Relaxed structures: Ba2Au4AlGe3

The amount of Sr in Ba2Au4AlGe3 was varied, by putting it in place of one Ba atom in cells of 40 and 20 atoms. In each cell the atoms and the lattice relaxed.

Ba2Au4AlGe3 (P-4m2), relaxed in HSE06:
{"group": "P-4m2", "cell": {"a": 4.568, "c": 10.844}, "sites": [["Al", "1c", 0.5, 0.5, 0.5], ["Au", "1a", 0, 0, 0], ["Au", "1b", 0.5, 0.5, 0], ["Au", "2g", 0, 0.5, 0.3763], ["Ba", "2g", 0, 0.5, 0.7541], ["Ge", "1d", 0, 0, 0.5], ["Ge", "2g", 0, 0.5, 0.1286]]}

Ba2Au4AlGe3 (P-4m2), relaxed in HISS:
{"group": "P-4m2", "cell": {"a": 4.551, "c": 10.839}, "sites": [["Al", "1c", 0.5, 0.5, 0.5], ["Au", "1a", 0, 0, 0], ["Au", "1b", 0.5, 0.5, 0], ["Au", "2g", 0, 0.5, 0.3761], ["Ba", "2g", 0, 0.5, 0.7539], ["Ge", "1d", 0, 0, 0.5], ["Ge", "2g", 0, 0.5, 0.1286]]}

Sr substituting for Ba in Ba2Au4AlGe3 (P-4m2), 12.5% Sr, relaxed in r2SCAN:
40
Lattice="0 -9.1411 0 -9.1348 0 0 -4.5674 4.5705 -10.7628" pbc="T T T"
Au -9.135 0.019 -10.759
Au -9.135 4.552 -10.759
Au -4.567 0.039 -10.729
Au -11.444 2.285 -10.739
Au -6.825 2.285 -10.739
Au -4.567 4.531 -10.729
Ge -11.43 -4.579 -9.366
Ge -6.84 -4.579 -9.366
Ge -11.43 0.008 -9.366
Ge -6.84 0.008 -9.366
Sr -4.567 2.285 -8.156
Ba -9.135 -2.285 -8.134
Ba -4.567 -2.285 -8.113
Ba -9.135 2.285 -8.107
Au -11.438 -4.589 -6.711
Au -6.831 -4.589 -6.711
Au -11.438 0.018 -6.711
Au -6.831 0.018 -6.711
Ge -9.135 -4.566 -5.397
Ge -4.567 -4.604 -5.389
Al -11.409 -2.285 -5.394
Al -6.861 -2.285 -5.394
Ge -9.135 -0.005 -5.397
Ge -4.567 0.033 -5.389
Al -6.807 2.285 -5.395
Al -2.328 2.285 -5.395
Au -9.135 -6.856 -4.097
Au -9.135 -2.285 -4.08
Au -4.567 -2.285 -4.084
Au -4.567 -6.856 -4.017
Ba -6.853 -4.572 -2.643
Ba -2.282 -4.572 -2.643
Ba -6.853 0.002 -2.643
Ba -2.282 0.002 -2.643
Ge -9.135 -6.856 -1.377
Ge -9.135 -2.285 -1.408
Ge -4.567 -2.285 -1.38
Ge -4.567 -6.856 -1.345
Au -6.872 -6.856 -0.001
Au -2.262 -6.856 -0.001

Sr substituting for Ba in Ba2Au4AlGe3 (P-4m2), 12.5% Sr, relaxed in PBEsol:
40
Lattice="0 -9.0491 0 -9.0448 0 0 -4.5224 4.5245 -10.6562" pbc="T T T"
Au -11.325 -2.262 -10.655
Au -6.765 -2.262 -10.655
Au -9.045 0.017 -10.651
Au -9.045 4.507 -10.651
Au -4.522 0.034 -10.632
Au -11.331 2.262 -10.638
Au -6.759 2.262 -10.638
Au -4.522 4.49 -10.632
Ge -11.313 -4.529 -9.269
Ge -6.776 -4.529 -9.269
Ge -11.313 0.004 -9.269
Ge -6.776 0.004 -9.269
Sr -4.522 2.262 -8.069
Ba -9.045 -2.262 -8.042
Ba -4.522 -2.262 -8.029
Ba -9.045 2.262 -8.024
Au -11.324 -4.542 -6.661
Au -6.765 -4.542 -6.661
Au -11.324 0.017 -6.661
Au -6.765 0.017 -6.661
Ge -9.045 -4.526 -5.343
Ge -4.522 -4.549 -5.331
Al -11.304 -2.262 -5.34
Al -6.786 -2.262 -5.34
Ge -9.045 0.001 -5.343
Ge -4.522 0.025 -5.331
Al -6.752 2.262 -5.336
Al -2.293 2.262 -5.336
Au -9.045 -6.787 -4.021
Au -4.522 -6.787 -3.965
Au -9.045 -2.262 -4.027
Au -4.522 -2.262 -4.014
Ba -6.784 -4.526 -2.622
Ba -2.26 -4.526 -2.622
Ba -6.784 0.001 -2.622
Ba -2.26 0.001 -2.622
Ge -9.045 -6.787 -1.373
Ge -9.045 -2.262 -1.405
Ge -4.522 -2.262 -1.373
Ge -4.522 -6.787 -1.341

Sr substituting for Ba in Ba2Au4AlGe3 (P-4m2), 12.5% Sr, relaxed in HSE06:
40
Lattice="0 -9.1226 0 -9.1169 0 0 -4.5584 4.5613 -10.7958" pbc="T T T"
Au -9.117 0.02 -10.79
Au -4.558 0.029 -10.768
Au -11.412 2.281 -10.776
Au -6.822 2.281 -10.776
Au -9.117 4.541 -10.79
Au -4.558 4.532 -10.768
Ge -11.405 -4.567 -9.394
Ge -6.829 -4.567 -9.394
Ge -11.405 0.005 -9.394
Ge -6.829 0.005 -9.394
Ba -9.117 -2.281 -8.155
Sr -4.558 2.281 -8.188
Ba -4.558 -2.281 -8.129
Ba -9.117 2.281 -8.122
Au -11.414 -4.579 -6.745
Au -6.82 -4.579 -6.745
Au -11.414 0.018 -6.745
Au -6.82 0.018 -6.745
Ge -9.117 -4.554 -5.411
Ge -4.558 -4.598 -5.404
Al -11.382 -2.281 -5.409
Al -6.852 -2.281 -5.409
Ge -9.117 -0.007 -5.411
Ge -4.558 0.036 -5.404
Al -6.789 2.281 -5.41
Al -2.327 2.281 -5.41
Au -9.117 -6.842 -4.094
Au -9.117 -2.281 -4.07
Au -4.558 -2.281 -4.086
Au -4.558 -6.842 -4.01
Ba -6.839 -4.563 -2.655
Ba -2.278 -4.563 -2.655
Ba -6.839 0.001 -2.655
Ba -2.278 0.001 -2.655
Ge -9.117 -6.842 -1.388
Ge -4.558 -6.842 -1.351
Ge -9.117 -2.281 -1.406
Ge -4.558 -2.281 -1.393
Au -6.857 -6.842 0
Au -2.26 -6.842 0

Sr substituting for Ba in Ba2Au4AlGe3 (P-4m2), 25% Sr, relaxed in r2SCAN:
20
Lattice="4.5489 -4.5535 0 -4.5489 -4.5535 0 0 4.5535 -10.7715" pbc="T T T"
Au 0 0.044 -10.739
Au -2.244 2.277 -10.746
Au 2.244 2.277 -10.746
Au 0 4.509 -10.739
Ge -2.274 0 -9.364
Ge 2.274 0 -9.364
Sr 0 2.277 -8.172
Ba 0 -2.277 -8.114
Au -2.274 0 -6.732
Au 2.274 0 -6.732
Ge 0 -4.608 -5.409
Al -2.345 -2.277 -5.41
Al 2.345 -2.277 -5.41
Ge 0 0.054 -5.409
Au 0 -2.277 -4.154
Au 0 -6.83 -3.989
Ba -2.274 -4.554 -2.645
Ba 2.274 -4.554 -2.645
Ge 0 -2.277 -1.424
Ge 0 -6.83 -1.316

Sr substituting for Ba in Ba2Au4AlGe3 (P-4m2), 25% Sr, relaxed in PBEsol:
20
Lattice="4.5057 -4.5091 0 -4.5057 -4.5091 0 0 4.5091 -10.6763" pbc="T T T"
Au -2.22 2.255 -10.656
Au 2.22 2.255 -10.656
Au 0 0.044 -10.648
Au 0 4.465 -10.648
Ge -2.253 0 -9.279
Ge 2.253 0 -9.279
Sr 0 2.255 -8.089
Ba 0 -2.255 -8.042
Au -2.253 0 -6.687
Au 2.253 0 -6.687
Ge 0 -4.549 -5.356
Al -2.305 -2.255 -5.357
Al 2.305 -2.255 -5.357
Ge 0 0.04 -5.356
Au 0 -2.255 -4.075
Au 0 -6.764 -3.948
Ba -2.253 -4.509 -2.627
Ba 2.253 -4.509 -2.627
Ge 0 -2.255 -1.426
Ge 0 -6.764 -1.314

Sr substituting for Ba in Ba2Au4AlGe3 (P-4m2), 25% Sr, relaxed in HSE06:
20
Lattice="4.5411 -4.5444 0 -4.5411 -4.5444 0 0 4.5444 -10.8116" pbc="T T T"
Au 0 0.034 -10.782
Au -2.248 2.272 -10.788
Au 2.248 2.272 -10.788
Au 0 4.51 -10.782
Ge -2.271 0 -9.4
Ge 2.271 0 -9.4
Sr 0 2.272 -8.207
Ba 0 -2.272 -8.134
Au -2.271 0 -6.767
Au 2.271 0 -6.767
Ge 0 -4.606 -5.427
Al -2.351 -2.272 -5.426
Al 2.351 -2.272 -5.426
Ge 0 0.061 -5.427
Au 0 -2.272 -4.162
Au 0 -6.817 -3.982
Ba -2.271 -4.544 -2.66
Ba 2.271 -4.544 -2.66
Ge 0 -2.272 -1.425
Ge 0 -6.817 -1.328

Sr substituting for Ba in Ba2Au4AlGe3 (P-4m2), 25% Sr, relaxed in HISS:
20
Lattice="4.5218 -4.5252 0 -4.5218 -4.5252 0 0 4.5252 -10.8064" pbc="T T T"
Au 0 0.031 -10.774
Au -2.246 2.263 -10.784
Au 2.246 2.263 -10.784
Au 0 4.494 -10.774
Ge -2.261 0 -9.395
Ge 2.261 0 -9.395
Sr 0 2.263 -8.21
Ba 0 -2.263 -8.123
Au -2.261 0 -6.765
Au 2.261 0 -6.765
Ge 0 -4.597 -5.424
Al -2.356 -2.263 -5.423
Al 2.356 -2.263 -5.423
Ge 0 0.072 -5.424
Au 0 -2.263 -4.178
Au 0 -6.788 -3.968
Ba -2.261 -4.525 -2.659
Ba 2.261 -4.525 -2.659
Ge 0 -2.263 -1.418
Ge 0 -6.788 -1.33
